Relaxed structures: InGaTe2

A uniaxial stress strained InGaTe2 along [100]. Positive strain is tensile. The atoms and the rest of the lattice relaxed, so that the only stress is the imposed one.

InGaTe2 (I4/mcm), relaxed in BEEF-vdW (VASP):
{"group": "I4/mcm", "cell": {"a": 8.699, "c": 6.925}, "sites": [["Ga", "4b", 0, 0.5, 0.25], ["In", "4a", 0, 0, 0.25], ["Te", "8h", 0.1684, 0.3316, 0.5]]}

InGaTe2 (I4/mcm), relaxed in r2SCAN (GPAW):
{"group": "I4/mcm", "cell": {"a": 8.516, "c": 6.766}, "sites": [["Ga", "4b", 0, 0.5, 0.25], ["In", "4a", 0, 0, 0.25], ["Te", "8h", 0.1691, 0.3309, 0.5]]}

InGaTe2 (I4/mcm), -0.5% uniaxial strain along [100], relaxed in PBEsol (our DFT code):
{"group": "Ibam", "cell": {"a": 8.223, "b": 8.276, "c": 6.684}, "sites": [["Ga", "4b", 0, 0.5, 0.25], ["In", "4a", 0, 0, 0.25], ["Te", "8j", 0.177, 0.3232, 0]]}

InGaTe2 (I4/mcm), -0.5% uniaxial strain along [100], relaxed in BEEF-vdW (VASP):
{"group": "Ibam", "cell": {"a": 8.655, "b": 8.717, "c": 6.929}, "sites": [["Ga", "4b", 0, 0.5, 0.25], ["In", "4a", 0, 0, 0.25], ["Te", "8j", 0.1687, 0.3317, 0]]}

InGaTe2 (I4/mcm), -0.5% uniaxial strain along [100], relaxed in r2SCAN (GPAW):
{"group": "Ibam", "cell": {"a": 8.474, "b": 8.533, "c": 6.771}, "sites": [["Ga", "4b", 0, 0.5, 0.25], ["In", "4a", 0, 0, 0.25], ["Te", "8j", 0.1694, 0.3309, 0]]}

InGaTe2 (I4/mcm), -0.5% uniaxial strain along [100], relaxed in HSE06 (our DFT code):
{"group": "Ibam", "cell": {"a": 8.461, "b": 8.516, "c": 6.793}, "sites": [["Ga", "4b", 0, 0.5, 0.25], ["In", "4a", 0, 0, 0.25], ["Te", "8j", 0.1697, 0.3306, 0]]}

InGaTe2 (I4/mcm), -1% uniaxial strain along [100], relaxed in PBEsol (our DFT code):
{"group": "Ibam", "cell": {"a": 8.181, "b": 8.287, "c": 6.691}, "sites": [["Ga", "4b", 0, 0.5, 0.25], ["In", "4a", 0, 0, 0.25], ["Te", "8j", 0.1773, 0.3231, 0]]}

InGaTe2 (I4/mcm), -1% uniaxial strain along [100], relaxed in BEEF-vdW (VASP):
{"group": "Ibam", "cell": {"a": 8.611, "b": 8.736, "c": 6.934}, "sites": [["Ga", "4b", 0, 0.5, 0.25], ["In", "4a", 0, 0, 0.25], ["Te", "8j", 0.169, 0.3317, 0]]}

InGaTe2 (I4/mcm), -1% uniaxial strain along [100], relaxed in r2SCAN (GPAW):
{"group": "Ibam", "cell": {"a": 8.431, "b": 8.549, "c": 6.776}, "sites": [["Ga", "4b", 0, 0.5, 0.25], ["In", "4a", 0, 0, 0.25], ["Te", "8j", 0.1698, 0.331, 0]]}

InGaTe2 (I4/mcm), -1% uniaxial strain along [100], relaxed in HSE06 (our DFT code):
{"group": "Ibam", "cell": {"a": 8.419, "b": 8.528, "c": 6.798}, "sites": [["Ga", "4b", 0, 0.5, 0.25], ["In", "4a", 0, 0, 0.25], ["Te", "8j", 0.17, 0.3306, 0]]}

InGaTe2 (I4/mcm), -1.5% uniaxial strain along [100], relaxed in PBEsol (our DFT code):
{"group": "Ibam", "cell": {"a": 8.14, "b": 8.299, "c": 6.697}, "sites": [["Ga", "4b", 0, 0.5, 0.25], ["In", "4a", 0, 0, 0.25], ["Te", "8j", 0.1776, 0.323, 0]]}

InGaTe2 (I4/mcm), -1.5% uniaxial strain along [100], relaxed in BEEF-vdW (VASP):
{"group": "Ibam", "cell": {"a": 8.568, "b": 8.755, "c": 6.938}, "sites": [["Ga", "4b", 0, 0.5, 0.25], ["In", "4a", 0, 0, 0.25], ["Te", "8j", 0.1694, 0.3317, 0]]}

InGaTe2 (I4/mcm), -1.5% uniaxial strain along [100], relaxed in r2SCAN (GPAW):
{"group": "Ibam", "cell": {"a": 8.389, "b": 8.566, "c": 6.781}, "sites": [["Ga", "4b", 0, 0.5, 0.25], ["In", "4a", 0, 0, 0.25], ["Te", "8j", 0.1702, 0.331, 0]]}

InGaTe2 (I4/mcm), -1.5% uniaxial strain along [100], relaxed in HSE06 (our DFT code):
{"group": "Ibam", "cell": {"a": 8.376, "b": 8.539, "c": 6.805}, "sites": [["Ga", "4b", 0, 0.5, 0.25], ["In", "4a", 0, 0, 0.25], ["Te", "8j", 0.1704, 0.3305, 0]]}

InGaTe2 (I4/mcm), -1.5% uniaxial strain along [100], relaxed in LDA (CP2K):
{"group": "Ibam", "cell": {"a": 8.106, "b": 8.268, "c": 6.669}, "sites": [["Ga", "4b", 0, 0.5, 0.25], ["In", "4a", 0, 0, 0.25], ["Te", "8j", 0.1773, 0.3235, 0]]}

InGaTe2 (I4/mcm), -1.5% uniaxial strain along [100], other dimensions held, relaxed in PBEsol (our DFT code):
{"group": "Ibam", "cell": {"a": 8.14, "b": 8.264, "c": 6.678}, "sites": [["Ga", "4b", 0, 0.5, 0.25], ["In", "4a", 0, 0, 0.25], ["Te", "8j", 0.178, 0.3224, 0]]}

InGaTe2 (I4/mcm), -1.5% uniaxial strain along [100], other dimensions held, relaxed in BEEF-vdW (VASP):
{"group": "Ibam", "cell": {"a": 8.568, "b": 8.698, "c": 6.925}, "sites": [["Ga", "4b", 0, 0.5, 0.25], ["In", "4a", 0, 0, 0.25], ["Te", "8j", 0.1698, 0.331, 0]]}

InGaTe2 (I4/mcm), -1.5% uniaxial strain along [100], other dimensions held, relaxed in r2SCAN (GPAW):
{"group": "Ibam", "cell": {"a": 8.389, "b": 8.516, "c": 6.765}, "sites": [["Ga", "4b", 0, 0.5, 0.25], ["In", "4a", 0, 0, 0.25], ["Te", "8j", 0.1706, 0.3302, 0]]}

InGaTe2 (I4/mcm), -1.5% uniaxial strain along [100], other dimensions held, relaxed in HSE06 (our DFT code):
{"group": "Ibam", "cell": {"a": 8.376, "b": 8.504, "c": 6.788}, "sites": [["Ga", "4b", 0, 0.5, 0.25], ["In", "4a", 0, 0, 0.25], ["Te", "8j", 0.1708, 0.3299, 0]]}
